Relaxed structures: Ca3ZnO4

The crystal structure of Ca3ZnO4 was changed from Imm2 to Pm-3m or R-3m. The composition was held, and the atoms and the lattice relaxed within each structure's symmetry.

Ca3ZnO4 (Imm2), relaxed in r2SCAN (VASP) (doubtful):
{"group": "Imm2", "cell": {"a": 3.837, "b": 9.458, "c": 6.713}, "sites": [["Ca", "2a", 0, 0, 0.6753], ["Ca", "4d", 0, 0.2444, 0.3338], ["O", "2a", 0, 0, 0.309], ["O", "2b", 0, 0.5, 0.3592], ["O", "4d", 0, 0.2468, 0.6662], ["Zn", "2b", 0, 0.5, 0.6563]]}

Ca3ZnO4 (Imm2), relaxed in SCAN (GPAW):
{"group": "Imm2", "cell": {"a": 3.822, "b": 9.448, "c": 6.694}, "sites": [["Ca", "2a", 0, 0, 0.6754], ["Ca", "4d", 0, 0.2443, 0.3338], ["O", "2a", 0, 0, 0.3097], ["O", "2b", 0, 0.5, 0.3593], ["O", "4d", 0, 0.2465, 0.6661], ["Zn", "2b", 0, 0.5, 0.6558]]}

Ca3ZnO4 (Imm2), relaxed in LDA (CP2K):
{"group": "Imm2", "cell": {"a": 3.777, "b": 9.327, "c": 6.616}, "sites": [["Ca", "2a", 0, 0, 0.6755], ["Ca", "4d", 0, 0.2439, 0.3338], ["O", "2a", 0, 0, 0.3092], ["O", "2b", 0, 0.5, 0.3589], ["O", "4d", 0, 0.2457, 0.666], ["Zn", "2b", 0, 0.5, 0.6568]]}

Ca3ZnO4 (Pm-3m), unstable to distortion according to a learned potential, relaxed in r2SCAN (VASP):
{"group": "Pm-3m", "cell": {"a": 4.695}, "sites": [["Ca", "3c", 0, 0.5, 0.5], ["O", "1b", 0.5, 0.5, 0.5], ["O", "3d", 0, 0, 0.5], ["Zn", "1a", 0, 0, 0]]}

Ca3ZnO4 (Pm-3m), unstable to distortion according to a learned potential, relaxed in SCAN (GPAW):
{"group": "Pm-3m", "cell": {"a": 4.684}, "sites": [["Ca", "3c", 0, 0.5, 0.5], ["O", "1b", 0.5, 0.5, 0.5], ["O", "3d", 0, 0, 0.5], ["Zn", "1a", 0, 0, 0]]}

Ca3ZnO4 (Pm-3m), unstable to distortion according to a learned potential, relaxed in LDA (CP2K):
{"group": "Pm-3m", "cell": {"a": 4.62}, "sites": [["Ca", "3c", 0, 0.5, 0.5], ["O", "1b", 0.5, 0.5, 0.5], ["O", "3d", 0, 0, 0.5], ["Zn", "1a", 0, 0, 0]]}

Ca3ZnO4 (R-3m), relaxed in PBE (VASP):
{"group": "R-3m", "cell": {"a": 3.352, "c": 32.197}, "sites": [["Ca", "3b", 0, 0, 0.5], ["Ca", "6c", 0, 0, 0.2544], ["O", "6c", 0, 0, 0.1228], ["O", "6c", 0, 0, 0.3698], ["Zn", "3a", 0, 0, 0]]}

Ca3ZnO4 (R-3m), relaxed in LDA (CP2K):
{"group": "R-3m", "cell": {"a": 3.278, "c": 31.311}, "sites": [["Ca", "3b", 0, 0, 0.5], ["Ca", "6c", 0, 0, 0.2549], ["O", "6c", 0, 0, 0.1226], ["O", "6c", 0, 0, 0.3691], ["Zn", "3a", 0, 0, 0]]}
